Relaxed structures: MgZn2S3

In MgZn2S3, one S atom in 24 (site 5 of 6) was replaced by As, Se or Te. All runs used one cell of 48 atoms, in which the atoms and the lattice relaxed.

MgZn2S3 (P3m1), relaxed in PBEsol (VASP):
{"group": "P3m1", "cell": {"a": 3.849, "c": 18.97}, "sites": [["Mg", "1b", "1/3", "2/3", 0.3381], ["Mg", "1c", "2/3", "1/3", 0.1613], ["S", "1a", 0, 0, 0.3852], ["S", "1a", 0, 0, 0.8696], ["S", "1b", "1/3", "2/3", 0.2093], ["S", "1b", "1/3", "2/3", 0.5468], ["S", "1c", "2/3", "1/3", 0.0322], ["S", "1c", "2/3", "1/3", 0.7082], ["Zn", "1a", 0, 0, 0.5074], ["Zn", "1a", 0, 0, 0.9921], ["Zn", "1b", "1/3", "2/3", 0.6692], ["Zn", "1c", "2/3", "1/3", 0.8306]]}

As substituting for S (site 5 of 6) in MgZn2S3 (P3m1), 1 in 24, spin-polarized, relaxed in PBEsol (VASP):
{"group": "P3m1", "cell": {"a": 7.689, "c": 19.137}, "sites": [["As", "1a", 0, 0, 0.6104], ["Mg", "1b", "1/3", "2/3", 0.6603], ["Mg", "1c", "2/3", "1/3", 0.8445], ["Mg", "3d", 0.168, 0.336, 0.84], ["Mg", "3d", 0.3437, 0.1719, 0.6676], ["S", "1a", 0, 0, 0.13], ["S", "1b", "1/3", "2/3", 0.4531], ["S", "1b", "1/3", "2/3", 0.7889], ["S", "1c", "2/3", "1/3", 0.2886], ["S", "1c", "2/3", "1/3", 0.9711], ["S", "3d", 0.001, 0.5005, 0.1301], ["S", "3d", 0.1669, 0.3338, 0.9681], ["S", "3d", 0.167, 0.3339, 0.2908], ["S", "3d", 0.3363, 0.1682, 0.4497], ["S", "3d", 0.3365, 0.1683, 0.7946], ["S", "3d", 0.5008, 0.0017, 0.6136], ["Zn", "1a", 0, 0, 0.0084], ["Zn", "1a", 0, 0, 0.4872], ["Zn", "1b", "1/3", "2/3", 0.3311], ["Zn", "1c", "2/3", "1/3", 0.1678], ["Zn", "3d", 0.0017, 0.5009, 0.009], ["Zn", "3d", 0.1667, 0.3334, 0.1695], ["Zn", "3d", 0.3353, 0.1677, 0.3287], ["Zn", "3d", 0.5011, 0.0022, 0.4912]]}

Se substituting for S (site 5 of 6) in MgZn2S3 (P3m1), 1 in 24, relaxed in PBEsol (VASP):
{"group": "P3m1", "cell": {"a": 7.711, "c": 19.023}, "sites": [["Mg", "1b", "1/3", "2/3", 0.6612], ["Mg", "1c", "2/3", "1/3", 0.8416], ["Mg", "3d", 0.1672, 0.3345, 0.8391], ["Mg", "3d", 0.3432, 0.1716, 0.6644], ["S", "1a", 0, 0, 0.1302], ["S", "1b", "1/3", "2/3", 0.4532], ["S", "1b", "1/3", "2/3", 0.7901], ["S", "1c", "2/3", "1/3", 0.2903], ["S", "1c", "2/3", "1/3", 0.9696], ["S", "3d", 0.0005, 0.5003, 0.1303], ["S", "3d", 0.1668, 0.3335, 0.9679], ["S", "3d", 0.1668, 0.3336, 0.2914], ["S", "3d", 0.3352, 0.1676, 0.7926], ["S", "3d", 0.3352, 0.1676, 0.4517], ["S", "3d", 0.5, 0.0001, 0.6144], ["Se", "1a", 0, 0, 0.6146], ["Zn", "1a", 0, 0, 0.0079], ["Zn", "1a", 0, 0, 0.4875], ["Zn", "1b", "1/3", "2/3", 0.3308], ["Zn", "1c", "2/3", "1/3", 0.1684], ["Zn", "3d", 0.0009, 0.5005, 0.0083], ["Zn", "3d", 0.1667, 0.3333, 0.1693], ["Zn", "3d", 0.3344, 0.1672, 0.3297], ["Zn", "3d", 0.5003, 0.0005, 0.4922]]}

Te substituting for S (site 5 of 6) in MgZn2S3 (P3m1), 1 in 24, relaxed in PBEsol (VASP):
{"group": "P3m1", "cell": {"a": 7.733, "c": 19.105}, "sites": [["Mg", "1b", "1/3", "2/3", 0.66], ["Mg", "1c", "2/3", "1/3", 0.8461], ["Mg", "3d", 0.1682, 0.3363, 0.8396], ["Mg", "3d", 0.3592, 0.1796, 0.6687], ["S", "1a", 0, 0, 0.1301], ["S", "1b", "1/3", "2/3", 0.4533], ["S", "1b", "1/3", "2/3", 0.7892], ["S", "1c", "2/3", "1/3", 0.288], ["S", "1c", "2/3", "1/3", 0.9726], ["S", "3d", 0.0014, 0.5007, 0.1303], ["S", "3d", 0.1669, 0.3338, 0.9682], ["S", "3d", 0.167, 0.334, 0.2909], ["S", "3d", 0.3381, 0.1691, 0.449], ["S", "3d", 0.3382, 0.1691, 0.7959], ["S", "3d", 0.5004, 0.0008, 0.6138], ["Te", "1a", 0, 0, 0.6136], ["Zn", "1a", 0, 0, 0.0081], ["Zn", "1a", 0, 0, 0.4799], ["Zn", "1b", "1/3", "2/3", 0.3308], ["Zn", "1c", "2/3", "1/3", 0.1669], ["Zn", "3d", 0.0024, 0.5012, 0.0089], ["Zn", "3d", 0.1667, 0.3334, 0.1692], ["Zn", "3d", 0.3361, 0.1681, 0.3278], ["Zn", "3d", 0.5008, 0.0016, 0.4916]]}
